Relaxed structures: Ta

Films of Ta with (001) faces were cut to different thicknesses. Each has the bulk's composition, and bare surfaces. The in-plane lattice was held at the bulk's, and all atoms relaxed.

The (001) surface of Ta (Im-3m), 9.8 Å film, relaxed in PBEsol (GPAW):
6
Lattice="3.2821 0 0 0 3.2821 0 0 0 21.2023" pbc="T T F"
Ta 1.641 1.641 6.669
Ta 0 0 8.122
Ta 1.641 1.641 9.74
Ta 0 0 11.462
Ta 1.641 1.641 13.08
Ta 0 0 14.534

The (001) surface of Ta (Im-3m), 13.1 Å film, relaxed in PBEsol (GPAW):
8
Lattice="3.2821 0 0 0 3.2821 0 0 0 24.4832" pbc="T T F"
Ta 1.641 1.641 6.657
Ta 0 0 8.101
Ta 1.641 1.641 9.749
Ta 0 0 11.44
Ta 1.641 1.641 13.043
Ta 0 0 14.734
Ta 1.641 1.641 16.382
Ta 0 0 17.826
